Relaxed structures: Ti4Al2CN

Hydrostatic pressure was applied to Ti4Al2CN. The atoms and the lattice relaxed at each pressure.

Ti4Al2CN (P-3m1), at 2.5 GPa, relaxed in PBEsol (GPAW):
{"group": "P-3m1", "cell": {"a": 2.992, "c": 13.501}, "sites": [["Al", "2d", "1/3", "2/3", 0.7482], ["C", "1a", 0, 0, 0], ["N", "1b", 0, 0, 0.5], ["Ti", "2d", "1/3", "2/3", 0.0855], ["Ti", "2d", "1/3", "2/3", 0.416]]}

Ti4Al2CN (P-3m1), at 5 GPa, relaxed in PBEsol (GPAW):
{"group": "P-3m1", "cell": {"a": 2.977, "c": 13.436}, "sites": [["Al", "2d", "1/3", "2/3", 0.7483], ["C", "1a", 0, 0, 0], ["N", "1b", 0, 0, 0.5], ["Ti", "2d", "1/3", "2/3", 0.0859], ["Ti", "2d", "1/3", "2/3", 0.4156]]}

Ti4Al2CN (P-3m1), at 7.5 GPa, relaxed in PBEsol (GPAW):
{"group": "P-3m1", "cell": {"a": 2.963, "c": 13.375}, "sites": [["Al", "2d", "1/3", "2/3", 0.7483], ["C", "1a", 0, 0, 0], ["N", "1b", 0, 0, 0.5], ["Ti", "2d", "1/3", "2/3", 0.0863], ["Ti", "2d", "1/3", "2/3", 0.4151]]}

Ti4Al2CN (P-3m1), at 10 GPa, relaxed in PBEsol (GPAW):
{"group": "P-3m1", "cell": {"a": 2.95, "c": 13.318}, "sites": [["Al", "2d", "1/3", "2/3", 0.7484], ["C", "1a", 0, 0, 0], ["N", "1b", 0, 0, 0.5], ["Ti", "2d", "1/3", "2/3", 0.0867], ["Ti", "2d", "1/3", "2/3", 0.4147]]}
